Relaxed structures: B3As2Sb

A uniaxial stress strained B3As2Sb along [0001]. Positive strain is tensile. Indices refer to the conventional cell of the ordered crystal (P3m1). On the cubic axes of the simpler crystal in which As and Sb aren't told apart, [0001] is of the type <111>. The atoms and the rest of the lattice relaxed, so that the only stress is the imposed one.

B3As2Sb (P3m1), relaxed in PBE (GPAW):
{"group": "P3m1", "cell": {"a": 3.516, "c": 8.62}, "sites": [["As", "1b", "1/3", "2/3", 0.9951], ["As", "1c", "2/3", "1/3", 0.6747], ["B", "1a", 0, 0, 0.5967], ["B", "1b", "1/3", "2/3", 0.2351], ["B", "1c", "2/3", "1/3", 0.9168], ["Sb", "1a", 0, 0, 0.3316]]}

B3As2Sb (P3m1), -0.8% uniaxial strain along [0001], relaxed in PBEsol (VASP):
{"group": "P3m1", "cell": {"a": 3.495, "c": 8.495}, "sites": [["As", "1b", "1/3", "2/3", 0.9943], ["As", "1c", "2/3", "1/3", 0.6746], ["B", "1a", 0, 0, 0.5979], ["B", "1b", "1/3", "2/3", 0.2344], ["B", "1c", "2/3", "1/3", 0.9171], ["Sb", "1a", 0, 0, 0.3317]]}

B3As2Sb (P3m1), -0.8% uniaxial strain along [0001], relaxed in PBE (GPAW):
{"group": "P3m1", "cell": {"a": 3.519, "c": 8.545}, "sites": [["As", "1b", "1/3", "2/3", 0.9948], ["As", "1c", "2/3", "1/3", 0.6743], ["B", "1a", 0, 0, 0.5969], ["B", "1b", "1/3", "2/3", 0.2355], ["B", "1c", "2/3", "1/3", 0.9171], ["Sb", "1a", 0, 0, 0.3314]]}

B3As2Sb (P3m1), -1.6% uniaxial strain along [0001], relaxed in PBEsol (VASP):
{"group": "P3m1", "cell": {"a": 3.499, "c": 8.427}, "sites": [["As", "1b", "1/3", "2/3", 0.994], ["As", "1c", "2/3", "1/3", 0.6742], ["B", "1a", 0, 0, 0.5982], ["B", "1b", "1/3", "2/3", 0.2348], ["B", "1c", "2/3", "1/3", 0.9174], ["Sb", "1a", 0, 0, 0.3314]]}

B3As2Sb (P3m1), -1.6% uniaxial strain along [0001], relaxed in PBE (GPAW):
{"group": "P3m1", "cell": {"a": 3.523, "c": 8.476}, "sites": [["As", "1b", "1/3", "2/3", 0.9945], ["As", "1c", "2/3", "1/3", 0.6739], ["B", "1a", 0, 0, 0.5971], ["B", "1b", "1/3", "2/3", 0.236], ["B", "1c", "2/3", "1/3", 0.9173], ["Sb", "1a", 0, 0, 0.3311]]}

B3As2Sb (P3m1), -2.4% uniaxial strain along [0001], relaxed in PBEsol (VASP):
{"group": "P3m1", "cell": {"a": 3.503, "c": 8.358}, "sites": [["As", "1b", "1/3", "2/3", 0.9936], ["As", "1c", "2/3", "1/3", 0.6738], ["B", "1a", 0, 0, 0.5985], ["B", "1b", "1/3", "2/3", 0.2354], ["B", "1c", "2/3", "1/3", 0.9177], ["Sb", "1a", 0, 0, 0.3311]]}

B3As2Sb (P3m1), -2.4% uniaxial strain along [0001], relaxed in PBE (GPAW):
{"group": "P3m1", "cell": {"a": 3.527, "c": 8.407}, "sites": [["As", "1b", "1/3", "2/3", 0.9941], ["As", "1c", "2/3", "1/3", 0.6735], ["B", "1a", 0, 0, 0.5974], ["B", "1b", "1/3", "2/3", 0.2365], ["B", "1c", "2/3", "1/3", 0.9176], ["Sb", "1a", 0, 0, 0.3308]]}

B3As2Sb (P3m1), -2.4% uniaxial strain along [0001], other dimensions held, relaxed in PBEsol (VASP):
{"group": "P3m1", "cell": {"a": 3.491, "c": 8.358}, "sites": [["As", "1b", "1/3", "2/3", 0.9936], ["As", "1c", "2/3", "1/3", 0.6739], ["B", "1a", 0, 0, 0.5985], ["B", "1b", "1/3", "2/3", 0.2351], ["B", "1c", "2/3", "1/3", 0.9177], ["Sb", "1a", 0, 0, 0.3313]]}

B3As2Sb (P3m1), -2.4% uniaxial strain along [0001], other dimensions held, relaxed in PBE (GPAW):
{"group": "P3m1", "cell": {"a": 3.516, "c": 8.407}, "sites": [["As", "1b", "1/3", "2/3", 0.9941], ["As", "1c", "2/3", "1/3", 0.6736], ["B", "1a", 0, 0, 0.5974], ["B", "1b", "1/3", "2/3", 0.2363], ["B", "1c", "2/3", "1/3", 0.9176], ["Sb", "1a", 0, 0, 0.331]]}
